Crystal record: Li2NiP2O7 (Imma)

This crystal was modelled from Li2PdP2O7 (Imma) by replacing Pd by Ni.

Method
We optimised the atoms and lattice with plane-wave PBE in Quantum ESPRESSO, keeping the symmetry. We then ran vdW-DF-cx+U (VASP; U = 5.3 eV on Ni d) on the result. For comparison we relaxed it with local-orbital PBE+U (SIESTA; U = 4.5 eV on Ni 3d).

Computing times, on virtual CPUs of a shared server
Method | k-points | One run
PBE (Quantum ESPRESSO) | 3×3×3 | 4.2 min on 8 CPUs
vdW-DF-cx+U (VASP) | 3×3×3 | not given
PBE+U (SIESTA) | 3×3×3 | not given
One run is the wall time to compute the 24-atom cell from scratch, at fixed geometry with those k-points, plus any analysis of its bands, orbitals and charges, which differs between methods.

The properties listed below are for a state with no moment on Ni. The formation energy's elemental references include orthorhombic P. In PBE, the conduction edge lies off the points of symmetry and was only roughly located, which at times puts the electron mass 10% or more off.

Properties
Method | Band gap (eV) | Formation energy (eV/atom) | Volume per atom (Å³) | Harmonic-mean electron mass (m_e)
PBE | 0.43 | −2.032 | 12.40 | 4.694
vdW-DF-cx+U | 2.59 | n/a | n/a | n/a
PBE+U | 1.93 | n/a | 12.26 | 4.828

In PBE the gap is nearly direct; the valence edge is mainly Ni d; the conduction edge is mainly Ni d and O p. In VASP, PBE gives a band gap of 0.29 eV.

Stability
At 0 K, the machine-learned potential PET-OMat-S finds no imaginary vibration at the zone centre.

Structure
data_Li2NiP2O7
_symmetry_space_group_name_H-M 'Imma'
_symmetry_Int_Tables_number 74
_cell_length_a 6.467
_cell_length_b 13.041
_cell_length_c 7.057
_cell_angle_alpha 90
_cell_angle_beta 90
_cell_angle_gamma 90
loop_
_atom_site_label
_atom_site_fract_x
_atom_site_fract_y
_atom_site_fract_z
Li1 0.25 0.0236 0.25
O1 0.3003 0.1428 0.0737
O2 0 0.25 0.6658
O3 0 0.0566 0.6933
P1 0 0.1426 0.5499
Ni1 0.25 0.25 0.25

Li has 4 O at 1.97 to 2.02 Å; Ni has 4 O at 1.90 Å; P has 4 O at 1.51 to 1.62 Å.